TaWNi (Ima2)

This crystal was derived from W2Co (I4/mcm) by replacing Co by Ni, then replacing 50% of the W by Ta in an ordered pattern.

Structure relaxed by r2SCAN in our DFT code. Relaxed separately: the hybrid HSE06 (our DFT code), PBEsol (our DFT code) and the machine-learned potential MACE-MPA-0.

Computing times, on virtual CPUs of a shared AMD EPYC server
Method | k-points | One run
r2SCAN (our DFT code) | 9×9×9 | 1.8 min on 1 CPU
PBEsol (our DFT code) | 9×9×9 | 67 s on 1 CPU
r2SCAN (our DFT code, second run) | 9×9×9 | 63 s on 1 CPU
MS-PBEl (VASP) | 9×9×9 | not given
HSE06 (our DFT code) | 7×7×7 | 69 s on 4 CPUs
HISS (our DFT code) | 7×7×7 | 69 s on 4 CPUs
MACE-MPA-0 | n/a | under 1 s on 1 CPU
PBEsol+DMFT (w2dynamics) | 10×10×10 | not given
One run is the wall time to compute the 6-atom cell from scratch, at fixed geometry with those k-points, plus any analysis of its bands, orbitals and charges, which differs between methods. DMFT's k-points and times are for primitive cells, which can have fewer atoms, and one run covers its bands and all the iterations of its loop.

The properties listed below are for a state with no moment on Ni. HSE06 tends to make a metal's bands too wide and its moments too large, so a GGA is often nearer to measurement. The density of states is a broadened average over interpolated bands, and can be 20% or more from the value at the Fermi level itself.

Property | r2SCAN | HSE06 | PBEsol | MACE-MPA-0
Formation energy (eV/atom) | −0.086 | −0.021 | −0.113 | −0.115
Volume per atom (Å³) | 14.70 | 14.64 | 14.51 | 14.85
Bulk modulus (GPa) | n/a | n/a | 272 | 261
Density of states within 0.4 eV of E_F (states/eV per atom) | 0.77 | 0.50 | 0.84 | n/a
Shear modulus (GPa) | n/a | n/a | 135 | 75
Debye temperature from elasticity (K) | n/a | n/a | 394 | 297

It has no band gap in r2SCAN, and the states at the Fermi level are mainly W d, Ta d and Ni d. It has none in HSE06 or HISS either. Dynamical mean-field theory (PBEsol+DMFT in w2dynamics; U = 8.5 eV and J = 0.93 eV on Ni d) describes the paramagnet at 600 K. Such results depend on U and J. The paramagnet is a Fermi liquid. It has a mass enhancement of 1.1 and no large unscreened d moment.

At 0 K, r2SCAN finds no imaginary vibration at the zone centre. Its r2SCAN energy of mixing from W2Ni and Ta2Ni in the I4/mcm structure is −20 meV/atom.

The crystal is orthorhombic, Ima2 (No. 46), with a = 4.756 Å, b = 6.091 Å, c = 6.088 Å. Its sites are Ni 4a (0, 0, 0.250); W 4b (1/4, 0.342, 0.091); Ta 4b (1/4, 0.661, 0.409).